Relaxed structures: BeTe

A uniaxial stress strained BeTe along [11-20]. Positive strain is tensile. The atoms and the rest of the lattice relaxed, so that the only stress is the imposed one.

BeTe (P63mc), -0.75% uniaxial strain along [11-20], relaxed in PBEsol (VASP):
{"group": "Cmc2_1", "cell": {"a": 3.923, "b": 6.861, "c": 6.534}, "sites": [["Be", "4a", 0, 0.3334, 0.499], ["Te", "4a", 0, 0.3342, 0.126]]}

BeTe (P63mc), +0.75% uniaxial strain along [11-20], relaxed in PBEsol (VASP):
{"group": "Cmc2_1", "cell": {"a": 3.982, "b": 6.832, "c": 6.522}, "sites": [["Be", "4a", 0, 0.3333, 0.9995], ["Te", "4a", 0, 0.3324, 0.6255]]}

BeTe (P63mc), +1.5% uniaxial strain along [11-20], relaxed in PBEsol (VASP):
{"group": "Cmc2_1", "cell": {"a": 4.012, "b": 6.818, "c": 6.516}, "sites": [["Be", "4a", 0, 0.3332, 0.9997], ["Te", "4a", 0, 0.3315, 0.6253]]}

BeTe (P63mc), +1.5% uniaxial strain along [11-20], other dimensions held, relaxed in PBEsol (VASP):
{"group": "Cmc2_1", "cell": {"a": 4.012, "b": 6.846, "c": 6.528}, "sites": [["Be", "4a", 0, 0.3333, 0.9997], ["Te", "4a", 0, 0.3319, 0.6253]]}
